Relaxed structures: Mn2FeAs

One point defect at a time was put into Mn2FeAs: Mn vacancy (next to 4 As and 4 Mn); Mn vacancy (next to 4 Fe and 4 Mn). The perfect cell has 32 atoms. Its lattice was held, and the atoms relaxed.

Mn2FeAs (F-43m), spin-polarized, relaxed in r2SCAN (doubtful):
{"group": "F-43m", "cell": {"a": 5.865}, "sites": [["As", "4c", 0.25, 0.25, 0.25], ["Fe", "4b", 0, 0, 0.5], ["Mn", "4a", 0, 0, 0], ["Mn", "4d", 0.25, 0.25, 0.75]]}

A neutral Mn vacancy (next to 4 As and 4 Mn) in Mn2FeAs (F-43m), 32-atom cell, spin-polarized, relaxed in PBEsol (doubtful):
{"group": "F-43m", "cell": {"a": 11.264}, "sites": [["As", "16e", 0.1205, 0.1205, 0.8795], ["As", "16e", 0.1265, 0.1265, 0.3735], ["Fe", "4c", 0.25, 0.25, 0.25], ["Fe", "4d", 0.25, 0.25, 0.75], ["Fe", "24f", 0, 0, 0.2552], ["Mn", "4b", 0, 0, 0.5], ["Mn", "16e", 0.1196, 0.1196, 0.1196], ["Mn", "16e", 0.1257, 0.1257, 0.6257], ["Mn", "24g", 0.0019, 0.25, 0.75]]}

A neutral Mn vacancy (next to 4 As and 4 Mn) in Mn2FeAs (F-43m), 32-atom cell, spin-polarized, relaxed in r2SCAN (doubtful):
{"group": "F-43m", "cell": {"a": 11.73}, "sites": [["As", "16e", 0.1144, 0.1144, 0.3856], ["As", "16e", 0.1289, 0.1289, 0.8711], ["Fe", "4c", 0.25, 0.25, 0.25], ["Fe", "4d", 0.25, 0.25, 0.75], ["Fe", "24f", 0, 0, 0.2565], ["Mn", "4b", 0, 0, 0.5], ["Mn", "16e", 0.0852, 0.0852, 0.0852], ["Mn", "16e", 0.1295, 0.1295, 0.6295], ["Mn", "24g", 0.0259, 0.25, 0.25]]}

A neutral Mn vacancy (next to 4 Fe and 4 Mn) in Mn2FeAs (F-43m), 32-atom cell, spin-polarized, relaxed in PBEsol (doubtful):
{"group": "F-43m", "cell": {"a": 11.264}, "sites": [["As", "4a", 0, 0, 0], ["As", "4b", 0, 0, 0.5], ["As", "24g", 0.0057, 0.25, 0.75], ["Fe", "16e", 0.123, 0.123, 0.877], ["Fe", "16e", 0.1263, 0.1263, 0.3737], ["Mn", "4c", 0.25, 0.25, 0.25], ["Mn", "16e", 0.1216, 0.1216, 0.6216], ["Mn", "16e", 0.1257, 0.1257, 0.1257], ["Mn", "24f", 0, 0, 0.2503]]}
